Crystal record: NbTaO4 (Cm)

NbTaO4 was modelled from NbWO4 (Cm; itself made from WS2 by substitution) by replacing W by Ta.

How was it computed?
GPAW relaxed the cell in PBE+D3(BJ), with GPAW's PBE PAW data sets, plane waves to 800 eV, Gaussian smearing of 0.1 eV, D3(BJ) dispersion.

Computing times, on virtual CPUs of a shared server
Method | k-points | One run
PBE+D3(BJ) (GPAW) | 13×8×13 | 4.9 min on 8 CPUs
r2SCAN (VASP) | 13×8×13 | not given
One run is the wall time to compute the 6-atom cell from scratch, at fixed geometry with those k-points, plus any analysis of its bands, orbitals and charges, which differs between methods.

The density of states is a broadened average over interpolated bands, and can be 20% or more from the value at the Fermi level itself.

Where are the atoms?
Monoclinic, Cm (No. 8), with a = 9.906 Å, b = 2.938 Å, c = 5.175 Å, β = 100.1°
O 2a (0.122, 0, 0.716), 2a (0.880, 0, 0.635), 2a (0.622, 0, 0.208), 2a (0.380, 0, 0.128)
Nb 2a (0.501, 0, 0.489)
Ta 2a (0.001, 0, 0.993)

What does the calculation predict?
Property | PBE+D3(BJ)
Formation energy (eV/atom) | −2.272
Volume per atom (Å³) | 12.36
Density of states at E_F (states/eV per atom) | 0.56

It has no band gap in PBE+D3(BJ), and the states at the Fermi level are mainly Nb d and Ta d.